Relaxed structures: BiSbOS2

In BiSbOS2, every S atom was replaced by Se or Te. Each began in the structure of BiSbOS2, and the atoms and the lattice relaxed within its symmetry.

BiSbOSe2 (Cmc21), unstable to distortion according to a learned potential, relaxed in r2SCAN (VASP):
{"group": "Cmc2_1", "cell": {"a": 3.902, "b": 16.307, "c": 7.568}, "sites": [["Bi", "4a", 0, 0.0664, 0.9965], ["O", "4a", 0, 0.1069, 0.2855], ["Sb", "4a", 0, 0.3397, 0.8584], ["Se", "4a", 0, 0.2982, 0.5054], ["Se", "4a", 0, 0.457, 0.1396]]}

BiSbOSe2 (Cmc21), unstable to distortion according to a learned potential, relaxed in PBEsol (VASP):
{"group": "Cmc2_1", "cell": {"a": 3.873, "b": 15.701, "c": 7.547}, "sites": [["Bi", "4a", 0, 0.061, 0.5064], ["O", "4a", 0, 0.1028, 0.2132], ["Sb", "4a", 0, 0.3373, 0.6434], ["Se", "4a", 0, 0.296, 0.001], ["Se", "4a", 0, 0.4511, 0.3505]]}

BiSbOTe2 (Cmc21), unstable to distortion according to a learned potential, relaxed in PBEsol (VASP):
{"group": "Cmc2_1", "cell": {"a": 4.045, "b": 16.141, "c": 8.159}, "sites": [["Bi", "4a", 0, 0.0622, 0.4861], ["O", "4a", 0, 0.1054, 0.2253], ["Sb", "4a", 0, 0.342, 0.6567], ["Te", "4a", 0, 0.2834, 0.0042], ["Te", "4a", 0, 0.4443, 0.3424]]}

BiSbOSe2 (Cmc21), held on the lattice of BiSbOS2, relaxed in r2SCAN (VASP):
{"group": "Cmc2_1", "cell": {"a": 3.819, "b": 16.508, "c": 7.078}, "sites": [["Bi", "4a", 0, 0.0698, 0.5191], ["O", "4a", 0, 0.108, 0.2048], ["Sb", "4a", 0, 0.3389, 0.6271], ["Se", "4a", 0, 0.2987, 0.0069], ["Se", "4a", 0, 0.4601, 0.3566]]}

BiSbOSe2 (Cmc21), held on the lattice of BiSbOS2, relaxed in PBEsol (VASP):
{"group": "Cmc2_1", "cell": {"a": 3.793, "b": 15.469, "c": 7.144}, "sites": [["Bi", "4a", 0, 0.0613, 0.9811], ["O", "4a", 0, 0.1007, 0.2956], ["Sb", "4a", 0, 0.3359, 0.8644], ["Se", "4a", 0, 0.2955, 0.4889], ["Se", "4a", 0, 0.4515, 0.1555]]}
